Relaxed structures: UGe2

In UGe2, every Ge atom was replaced by Si, Sn or Pb. Each began in the structure of UGe2, and the atoms and the lattice relaxed within its symmetry.

USn2 (Cmmm), spin-polarized, relaxed in PBEsol:
{"group": "Cmmm", "cell": {"a": 4.374, "b": 14.309, "c": 4.61}, "sites": [["Sn", "2a", 0, 0, 0], ["Sn", "2c", 0, 0.5, 0.5], ["Sn", "4i", 0, 0.3255, 0], ["U", "4j", 0, 0.1562, 0.5]]}
